Relaxed structures: NbWMoS6

In NbWMoS6, one S atom in 24 (site 1 of 6) was replaced by As, Se or Sb. All runs used one cell of 36 atoms, in which the atoms and the lattice relaxed.

As substituting for S (site 1 of 6) in NbWMoS6 (P3m1), 1 in 24, relaxed in r2SCAN+D3(BJ):
{"group": "P3m1", "cell": {"a": 6.444, "c": 18.293}, "sites": [["As", "1a", 0, 0, 0.565], ["Mo", "1b", "1/3", "2/3", 0.3323], ["Mo", "3d", 0.3333, 0.1666, 0.3328], ["Nb", "1c", "2/3", "1/3", 0.6664], ["Nb", "3d", 0.1628, 0.3256, 0.6677], ["S", "1a", 0, 0, 0.7555], ["S", "1b", "1/3", "2/3", 0.0835], ["S", "1b", "1/3", "2/3", 0.9152], ["S", "1c", "2/3", "1/3", 0.2489], ["S", "1c", "2/3", "1/3", 0.4169], ["S", "3d", 0.0022, 0.5011, 0.7533], ["S", "3d", 0.1664, 0.3329, 0.2486], ["S", "3d", 0.1668, 0.3336, 0.4164], ["S", "3d", 0.3334, 0.1667, 0.9152], ["S", "3d", 0.3334, 0.1667, 0.0835], ["S", "3d", 0.5, 0.0001, 0.5806], ["W", "1a", 0, 0, 0.9994], ["W", "3d", 0.5, 0, 0.9994]]}

As substituting for S (site 1 of 6) in NbWMoS6 (P3m1), 1 in 24, relaxed in rVV10:
{"group": "P3m1", "cell": {"a": 6.53, "c": 18.454}, "sites": [["As", "1a", 0, 0, 0.5632], ["Mo", "1b", "1/3", "2/3", 0.3311], ["Mo", "3d", 0.3333, 0.1667, 0.3319], ["Nb", "1c", "2/3", "1/3", 0.6666], ["Nb", "3d", 0.1632, 0.3263, 0.6687], ["S", "1a", 0, 0, 0.7567], ["S", "1b", "1/3", "2/3", 0.0846], ["S", "1b", "1/3", "2/3", 0.915], ["S", "1c", "2/3", "1/3", 0.2474], ["S", "1c", "2/3", "1/3", 0.4166], ["S", "3d", 0.0022, 0.5011, 0.7545], ["S", "3d", 0.1664, 0.3327, 0.2471], ["S", "3d", 0.167, 0.334, 0.416], ["S", "3d", 0.3333, 0.1667, 0.915], ["S", "3d", 0.3334, 0.1667, 0.0846], ["S", "3d", 0.5001, 0.0002, 0.5805], ["W", "1a", 0, 0, 0.9999], ["W", "3d", 0.5, 0, 0.9998]]}

As substituting for S (site 1 of 6) in NbWMoS6 (P3m1), 1 in 24, relaxed in HSE06+D3(BJ):
{"group": "P3m1", "cell": {"a": 6.32, "c": 17.638}, "sites": [["As", "1a", 0, 0, 0.5592], ["Mo", "1b", "1/3", "2/3", 0.3317], ["Mo", "3d", 0.3333, 0.1667, 0.3326], ["Nb", "1c", "2/3", "1/3", 0.6663], ["Nb", "3d", 0.1629, 0.3258, 0.669], ["S", "1a", 0, 0, 0.7599], ["S", "1b", "1/3", "2/3", 0.0868], ["S", "1b", "1/3", "2/3", 0.9117], ["S", "1c", "2/3", "1/3", 0.2457], ["S", "1c", "2/3", "1/3", 0.4197], ["S", "3d", 0, 0.5, 0.5772], ["S", "3d", 0.0032, 0.5016, 0.7573], ["S", "3d", 0.1663, 0.3326, 0.2454], ["S", "3d", 0.167, 0.3341, 0.4191], ["S", "3d", 0.3333, 0.1667, 0.9117], ["S", "3d", 0.3335, 0.1667, 0.0869], ["W", "1a", 0, 0, 0.9993], ["W", "3d", 0.5, 0, 0.9993]]}

Se substituting for S (site 1 of 6) in NbWMoS6 (P3m1), 1 in 24, relaxed in r2SCAN+D3(BJ):
{"group": "P3m1", "cell": {"a": 6.457, "c": 18.311}, "sites": [["Mo", "1b", "1/3", "2/3", 0.3311], ["Mo", "3d", 0.3334, 0.1667, 0.3317], ["Nb", "1c", "2/3", "1/3", 0.6679], ["Nb", "3d", 0.1678, 0.3356, 0.6679], ["S", "1a", 0, 0, 0.753], ["S", "1b", "1/3", "2/3", 0.0834], ["S", "1b", "1/3", "2/3", 0.9155], ["S", "1c", "2/3", "1/3", 0.248], ["S", "1c", "2/3", "1/3", 0.4156], ["S", "3d", 0.1664, 0.3328, 0.2478], ["S", "3d", 0.1672, 0.3345, 0.4152], ["S", "3d", 0.3332, 0.1666, 0.9155], ["S", "3d", 0.3334, 0.1667, 0.0834], ["S", "3d", 0.5001, 0.0002, 0.7545], ["S", "3d", 0.5001, 0.0002, 0.5811], ["Se", "1a", 0, 0, 0.5719], ["W", "1a", 0, 0, 0.9995], ["W", "3d", 0.5, 0, 0.9995]]}

Se substituting for S (site 1 of 6) in NbWMoS6 (P3m1), 1 in 24, relaxed in rVV10:
{"group": "P3m1", "cell": {"a": 6.548, "c": 18.427}, "sites": [["Mo", "1b", "1/3", "2/3", 0.3308], ["Mo", "3d", 0.3334, 0.1667, 0.3314], ["Nb", "1c", "2/3", "1/3", 0.6677], ["Nb", "3d", 0.1675, 0.3349, 0.6679], ["S", "1a", 0, 0, 0.7538], ["S", "1b", "1/3", "2/3", 0.0846], ["S", "1b", "1/3", "2/3", 0.9151], ["S", "1c", "2/3", "1/3", 0.247], ["S", "1c", "2/3", "1/3", 0.4161], ["S", "3d", 0.1664, 0.3328, 0.2468], ["S", "3d", 0.1673, 0.3346, 0.4156], ["S", "3d", 0.3332, 0.1666, 0.9151], ["S", "3d", 0.3334, 0.1667, 0.0846], ["S", "3d", 0.5, 0.0001, 0.5805], ["S", "3d", 0.5001, 0.0001, 0.7551], ["Se", "1a", 0, 0, 0.5705], ["W", "1a", 0, 0, 0.9999], ["W", "3d", 0.5, 0, 0.9999]]}

Sb substituting for S (site 1 of 6) in NbWMoS6 (P3m1), 1 in 24, relaxed in r2SCAN+D3(BJ):
{"group": "P3m1", "cell": {"a": 6.409, "c": 18.744}, "sites": [["Mo", "1b", "1/3", "2/3", 0.3254], ["Mo", "3d", 0.3334, 0.1667, 0.3272], ["Nb", "1c", "2/3", "1/3", 0.6734], ["Nb", "3d", 0.1631, 0.3261, 0.6771], ["S", "1a", 0, 0, 0.7623], ["S", "1b", "1/3", "2/3", 0.0819], ["S", "1b", "1/3", "2/3", 0.9168], ["S", "1c", "2/3", "1/3", 0.245], ["S", "1c", "2/3", "1/3", 0.41], ["S", "3d", 0.0034, 0.5017, 0.7593], ["S", "3d", 0.1658, 0.3316, 0.2442], ["S", "3d", 0.1683, 0.3366, 0.4087], ["S", "3d", 0.3333, 0.1666, 0.9168], ["S", "3d", 0.3335, 0.1667, 0.0819], ["S", "3d", 0.5012, 0.0025, 0.5877], ["Sb", "1a", 0, 0, 0.555], ["W", "1a", 0, 0, 0.9994], ["W", "3d", 0.5, 0, 0.9993]]}

Sb substituting for S (site 1 of 6) in NbWMoS6 (P3m1), 1 in 24, relaxed in rVV10:
{"group": "P3m1", "cell": {"a": 6.502, "c": 18.896}, "sites": [["Mo", "1b", "1/3", "2/3", 0.3245], ["Mo", "3d", 0.3334, 0.1667, 0.3263], ["Nb", "1c", "2/3", "1/3", 0.6736], ["Nb", "3d", 0.1634, 0.3269, 0.6775], ["S", "1a", 0, 0, 0.763], ["S", "1b", "1/3", "2/3", 0.083], ["S", "1b", "1/3", "2/3", 0.9168], ["S", "1c", "2/3", "1/3", 0.2436], ["S", "1c", "2/3", "1/3", 0.4097], ["S", "3d", 0.0031, 0.5015, 0.76], ["S", "3d", 0.1658, 0.3316, 0.2429], ["S", "3d", 0.1684, 0.3367, 0.4084], ["S", "3d", 0.3333, 0.1666, 0.9168], ["S", "3d", 0.3335, 0.1667, 0.0831], ["S", "3d", 0.5013, 0.0026, 0.5877], ["Sb", "1a", 0, 0, 0.554], ["W", "1a", 0, 0, 0], ["W", "3d", 0.5, 0, 0.9999]]}

Sb substituting for S (site 1 of 6) in NbWMoS6 (P3m1), 1 in 24, relaxed in HSE06+D3(BJ):
{"group": "P3m1", "cell": {"a": 6.293, "c": 18.017}, "sites": [["Mo", "1b", "1/3", "2/3", 0.3254], ["Mo", "3d", 0.3334, 0.1667, 0.3279], ["Nb", "1c", "2/3", "1/3", 0.673], ["Nb", "3d", 0.1635, 0.3269, 0.6772], ["S", "1a", 0, 0, 0.7655], ["S", "1b", "1/3", "2/3", 0.0852], ["S", "1b", "1/3", "2/3", 0.913], ["S", "1c", "2/3", "1/3", 0.2425], ["S", "1c", "2/3", "1/3", 0.414], ["S", "3d", 0.003, 0.5015, 0.7625], ["S", "3d", 0.1655, 0.3309, 0.2416], ["S", "3d", 0.169, 0.338, 0.4123], ["S", "3d", 0.3333, 0.1666, 0.9131], ["S", "3d", 0.3336, 0.1668, 0.0852], ["S", "3d", 0.5012, 0.0025, 0.5833], ["Sb", "1a", 0, 0, 0.5507], ["W", "1a", 0, 0, 0.9992], ["W", "3d", 0.5, 0, 0.9991]]}
